Crystal record: NiRh3Al6 (Amm2)

NiRh3Al6 was modelled from Co2Al3 (I4/mmm) by replacing Co by Ni, then replacing 75% of the Ni by Rh in an ordered pattern.

Method
Our DFT code relaxed the cell in r2SCAN, with our DFT code's soft PAW datasets, plane waves to 500 eV, Gaussian smearing of 0.1 eV. A copy was also relaxed with the machine-learned potential MACE-MPA-0.

Computing times, on virtual CPUs of a shared AMD EPYC server
Method | k-points | One run
r2SCAN (our DFT code) | 8×8×8 | 2.5 min on 1 CPU
TPSS (VASP) | 8×8×8 | not given
MACE-MPA-0 | n/a | under 1 s on 1 CPU
One run is the wall time to compute the 10-atom cell from scratch, at fixed geometry with those k-points, plus any analysis of its bands, orbitals and charges, which differs between methods.

The properties listed below are for a state with no moment on Ni. The density of states is a broadened average over interpolated bands, and can be 20% or more from the value at the Fermi level itself.

Structure
data_NiRh3Al6
_symmetry_space_group_name_H-M 'Amm2'
_symmetry_Int_Tables_number 38
_cell_length_a 4.363
_cell_length_b 4.363
_cell_length_c 14.121
_cell_angle_alpha 90
_cell_angle_beta 90
_cell_angle_gamma 90
loop_
_atom_site_label
_atom_site_fract_x
_atom_site_fract_y
_atom_site_fract_z
Al1 0 0 0.9983
Al2 0.5 0 0.4984
Al3 0 0 0.8079
Al4 0.5 0 0.3077
Al5 0.5 0 0.6954
Al6 0 0 0.1951
Rh1 0 0 0.6036
Rh2 0.5 0 0.1045
Rh3 0.5 0 0.8956
Ni1 0 0 0.3936

Properties
Property | r2SCAN | MACE-MPA-0
Formation energy (eV/atom) | −0.828 | −0.792
Volume per atom (Å³) | 13.44 | 13.57
Density of states within 0.4 eV of E_F (states/eV per atom) | 0.41 | n/a

It has no band gap in r2SCAN, and the states at the Fermi level are mainly Rh d and Al p.

Stability
At 0 K, r2SCAN finds no imaginary vibration at the zone centre, though PBEsol in our DFT code finds it unstable against strain.